Relaxed structures: Cd2Hg3Te5

Films of Cd2Hg3Te5 with (100) faces were cut to different thicknesses. Each has the bulk's composition, and bare surfaces. Indices refer to the conventional cell of the ordered crystal (Imm2). On the cubic axes of the simpler crystal in which Cd and Hg aren't told apart, (100) is of the type {110}. The in-plane lattice was held at the bulk's, and all atoms relaxed.

Cd2Hg3Te5 (Imm2), relaxed in PBEsol:
{"group": "Imm2", "cell": {"a": 4.611, "b": 22.999, "c": 6.483}, "sites": [["Cd", "4d", 0, 0.4001, 0.0003], ["Hg", "2a", 0, 0, 0.9996], ["Hg", "4d", 0, 0.2, 0.0005], ["Te", "2b", 0, 0.5, 0.7504], ["Te", "4d", 0, 0.1, 0.7485], ["Te", "4d", 0, 0.3002, 0.7507]]}

Cd2Hg3Te5 (Imm2), relaxed in r2SCAN:
{"group": "Imm2", "cell": {"a": 4.654, "b": 23.229, "c": 6.55}, "sites": [["Cd", "4d", 0, 0.4001, 0.0004], ["Hg", "2a", 0, 0, 0.9996], ["Hg", "4d", 0, 0.2001, 0.0002], ["Te", "2b", 0, 0.5, 0.7507], ["Te", "4d", 0, 0.1, 0.7487], ["Te", "4d", 0, 0.3002, 0.7505]]}

The (100) surface of Cd2Hg3Te5 (Imm2), 4.6 Å film, relaxed in HSE06:
20
Lattice="6.5508 0 0 0 23.2142 0 0 0 15.3055" pbc="T T F"
Te 4.678 6.946 6.24
Te 4.682 11.607 6.239
Te 4.678 16.268 6.24
Te 4.681 2.319 6.26
Te 4.681 20.895 6.26
Hg 3.51 0 7.292
Hg 3.498 4.633 7.283
Cd 3.518 9.277 7.264
Cd 3.518 13.937 7.264
Hg 3.498 18.582 7.283
Cd 0.242 2.33 8.041
Hg 0.222 6.975 8.022
Hg 0.235 11.607 8.014
Hg 0.222 16.24 8.022
Cd 0.242 20.885 8.041
Te 1.406 9.288 9.045
Te 1.406 13.926 9.045
Te 1.407 0 9.067
Te 1.403 4.661 9.065
Te 1.403 18.553 9.065

The (100) surface of Cd2Hg3Te5 (Imm2), 4.6 Å film, relaxed in PBEsol:
20
Lattice="6.4831 0 0 0 22.9988 0 0 0 15.3055" pbc="T T F"
Te 4.625 6.889 6.232
Te 4.63 11.499 6.23
Te 4.625 16.11 6.232
Te 4.637 2.299 6.254
Te 4.637 20.7 6.254
Hg 3.477 0 7.301
Hg 3.462 4.592 7.291
Cd 3.483 9.195 7.273
Cd 3.483 13.804 7.273
Hg 3.462 18.407 7.291
Cd 0.241 2.304 8.032
Hg 0.22 6.907 8.014
Hg 0.236 11.499 8.004
Hg 0.22 16.092 8.014
Cd 0.241 20.694 8.032
Te 1.389 0 9.075
Te 1.383 4.61 9.073
Te 1.395 9.2 9.051
Te 1.395 13.798 9.051
Te 1.383 18.389 9.073

The (100) surface of Cd2Hg3Te5 (Imm2), 4.6 Å film, relaxed in r2SCAN:
20
Lattice="6.5503 0 0 0 23.2274 0 0 0 15.3055" pbc="T T F"
Te 4.669 6.955 6.226
Te 4.675 11.614 6.231
Te 4.669 16.273 6.226
Te 4.682 2.323 6.25
Te 4.682 20.904 6.25
Hg 3.517 0 7.302
Hg 3.498 4.637 7.296
Cd 3.524 9.284 7.276
Cd 3.524 13.944 7.276
Hg 3.498 18.59 7.296
Cd 0.249 2.33 8.029
Hg 0.223 6.977 8.009
Hg 0.242 11.614 8.004
Hg 0.223 16.251 8.009
Cd 0.249 20.897 8.029
Te 1.4 0 9.074
Te 1.394 4.659 9.079
Te 1.407 9.291 9.055
Te 1.407 13.937 9.055
Te 1.394 18.568 9.079

The (100) surface of Cd2Hg3Te5 (Imm2), 6.9 Å film, relaxed in HSE06:
30
Lattice="6.5508 0 0 0 23.2142 0 0 0 17.6109" pbc="T T F"
Te 4.924 2.33 6.322
Te 4.9 6.971 6.297
Te 4.897 11.607 6.291
Te 4.9 16.243 6.297
Te 4.924 20.884 6.322
Hg 3.594 0 6.997
Hg 3.553 4.637 6.992
Cd 3.503 9.288 6.959
Cd 3.503 13.926 6.959
Hg 3.553 18.578 6.992
Te 1.448 0 8.805
Cd 6.331 2.342 8.805
Te 1.425 4.692 8.805
Hg 6.185 7.003 8.805
Te 1.411 9.303 8.805
Hg 6.173 11.607 8.805
Te 1.411 13.912 8.805
Hg 6.185 16.211 8.805
Te 1.425 18.522 8.805
Cd 6.331 20.872 8.805
Hg 3.594 0 10.614
Hg 3.553 4.637 10.619
Hg 3.553 18.578 10.619
Cd 3.503 9.288 10.652
Cd 3.503 13.926 10.652
Te 4.924 2.33 11.289
Te 4.9 6.971 11.314
Te 4.897 11.607 11.32
Te 4.9 16.243 11.314
Te 4.924 20.884 11.289

The (100) surface of Cd2Hg3Te5 (Imm2), 6.9 Å film, relaxed in PBEsol:
30
Lattice="6.4831 0 0 0 22.9988 0 0 0 17.6109" pbc="T T F"
Te 4.887 2.314 6.335
Te 4.855 6.917 6.301
Te 4.852 11.499 6.294
Te 4.855 16.082 6.301
Te 4.887 20.685 6.335
Hg 3.572 0 7.045
Hg 3.524 4.602 7.037
Cd 3.482 9.207 7.012
Cd 3.482 13.792 7.012
Hg 3.524 18.397 7.037
Te 1.412 0 8.805
Cd 6.246 2.32 8.805
Te 1.383 4.652 8.805
Hg 6.102 6.942 8.805
Te 1.378 9.221 8.805
Hg 6.086 11.499 8.805
Te 1.378 13.778 8.805
Hg 6.102 16.057 8.805
Te 1.383 18.347 8.805
Cd 6.246 20.679 8.805
Hg 3.572 0 10.566
Hg 3.524 4.602 10.574
Cd 3.482 9.207 10.599
Cd 3.482 13.792 10.599
Hg 3.524 18.397 10.574
Te 4.887 2.314 11.276
Te 4.855 6.917 11.31
Te 4.852 11.499 11.317
Te 4.855 16.082 11.31
Te 4.887 20.685 11.276

The (100) surface of Cd2Hg3Te5 (Imm2), 6.9 Å film, relaxed in r2SCAN:
30
Lattice="6.5503 0 0 0 23.2274 0 0 0 17.6109" pbc="T T F"
Te 4.936 2.336 6.319
Te 4.9 6.982 6.276
Te 4.902 11.614 6.273
Te 4.9 16.245 6.276
Te 4.936 20.891 6.319
Hg 3.616 0 7.026
Hg 3.562 4.64 7.019
Cd 3.517 9.298 6.982
Cd 3.517 13.929 6.982
Hg 3.562 18.587 7.019
Te 1.436 0 8.805
Cd 6.328 2.351 8.805
Te 1.407 4.711 8.805
Hg 6.131 7.024 8.805
Te 1.409 9.31 8.805
Hg 6.141 11.614 8.805
Te 1.409 13.917 8.805
Hg 6.131 16.204 8.805
Te 1.407 18.517 8.805
Cd 6.328 20.877 8.805
Hg 3.616 0 10.585
Hg 3.562 4.64 10.592
Cd 3.517 9.298 10.629
Cd 3.517 13.929 10.629
Hg 3.562 18.587 10.592
Te 4.936 2.336 11.292
Te 4.9 6.982 11.334
Te 4.902 11.614 11.338
Te 4.9 16.245 11.334
Te 4.936 20.891 11.292

The (100) surface of Cd2Hg3Te5 (Imm2), 9.2 Å film, relaxed in HSE06:
40
Lattice="6.5508 0 0 0 23.2142 0 0 0 19.9164" pbc="T T F"
Te 4.862 2.324 6.23
Te 4.839 6.954 6.23
Te 4.839 16.26 6.23
Te 4.862 20.89 6.23
Te 4.873 11.607 6.255
Hg 3.595 0 7.082
Hg 3.572 4.621 7.105
Cd 3.587 9.286 7.117
Cd 3.587 13.928 7.117
Hg 3.572 18.593 7.105
Hg 6.469 6.933 8.481
Hg 6.469 16.282 8.481
Cd 6.422 2.332 8.564
Hg 6.417 11.607 8.575
Cd 6.422 20.883 8.564
Te 1.493 0 8.899
Te 1.493 9.281 8.941
Te 1.493 13.933 8.941
Te 1.51 4.638 8.951
Te 1.51 18.576 8.951
Te 4.769 2.326 10.975
Te 4.785 6.969 10.966
Te 4.768 11.607 11.017
Te 4.785 16.245 10.966
Te 4.769 20.888 10.975
Hg 3.142 0 11.341
Hg 3.193 4.674 11.435
Cd 3.147 9.275 11.352
Cd 3.147 13.939 11.352
Hg 3.193 18.54 11.435
Cd 0.312 2.321 12.8
Hg 0.297 6.986 12.811
Hg 0.32 11.607 12.834
Hg 0.297 16.228 12.811
Cd 0.312 20.893 12.8
Te 1.597 0 13.661
Te 1.563 4.653 13.686
Te 1.586 9.283 13.687
Te 1.586 13.931 13.687
Te 1.563 18.561 13.686

The (100) surface of Cd2Hg3Te5 (Imm2), 9.2 Å film, relaxed in PBEsol:
40
Lattice="6.4831 0 0 0 22.9988 0 0 0 19.9164" pbc="T T F"
Te 4.821 2.308 6.246
Te 4.821 20.691 6.246
Te 4.798 6.904 6.252
Te 4.825 11.499 6.277
Te 4.798 16.094 6.252
Hg 3.575 0 7.128
Hg 3.551 4.591 7.151
Cd 3.567 9.204 7.181
Cd 3.567 13.794 7.181
Hg 3.551 18.408 7.151
Hg 6.374 6.879 8.527
Hg 6.374 16.12 8.527
Cd 6.346 2.306 8.57
Hg 6.345 11.499 8.596
Cd 6.346 20.693 8.57
Te 1.467 0 8.915
Te 1.48 4.592 8.967
Te 1.475 9.195 8.974
Te 1.475 13.803 8.974
Te 1.48 18.407 8.967
Te 4.717 2.304 10.943
Te 4.722 6.908 10.95
Te 4.722 16.091 10.95
Te 4.717 20.695 10.943
Te 4.708 11.499 11.001
Hg 3.103 0 11.32
Cd 3.105 9.194 11.346
Cd 3.105 13.805 11.346
Hg 3.133 4.62 11.39
Hg 3.133 18.379 11.39
Cd 0.326 2.295 12.735
Cd 0.326 20.704 12.735
Hg 0.31 6.909 12.766
Hg 0.333 11.499 12.789
Hg 0.31 16.09 12.766
Te 1.583 0 13.639
Te 1.556 4.595 13.665
Te 1.58 9.192 13.671
Te 1.58 13.807 13.671
Te 1.556 18.404 13.665

The (100) surface of Cd2Hg3Te5 (Imm2), 9.2 Å film, relaxed in r2SCAN:
40
Lattice="6.5503 0 0 0 23.2274 0 0 0 19.9164" pbc="T T F"
Te 4.86 2.331 6.214
Te 4.813 6.965 6.208
Te 4.861 11.614 6.247
Te 4.813 16.263 6.208
Te 4.86 20.896 6.214
Hg 3.612 0 7.107
Hg 3.577 4.622 7.144
Hg 3.577 18.606 7.144
Cd 3.601 9.295 7.162
Cd 3.601 13.932 7.162
Hg 6.492 6.922 8.421
Hg 6.492 16.306 8.421
Cd 6.421 2.337 8.542
Cd 6.421 20.89 8.542
Hg 6.416 11.614 8.562
Te 1.478 0 8.901
Te 1.504 4.634 8.984
Te 1.487 9.282 8.964
Te 1.487 13.945 8.964
Te 1.504 18.594 8.984
Te 4.779 6.98 10.932
Te 4.779 16.247 10.932
Te 4.762 2.331 10.953
Te 4.754 11.614 11.016
Te 4.762 20.896 10.953
Hg 3.141 0 11.354
Cd 3.146 9.277 11.374
Cd 3.146 13.951 11.374
Hg 3.217 4.692 11.496
Hg 3.217 18.535 11.496
Cd 0.326 2.318 12.754
Hg 0.301 6.992 12.772
Hg 0.337 11.614 12.81
Hg 0.301 16.235 12.772
Cd 0.326 20.909 12.754
Te 1.586 0 13.67
Te 1.538 4.649 13.708
Te 1.585 9.283 13.702
Te 1.585 13.945 13.702
Te 1.538 18.579 13.708
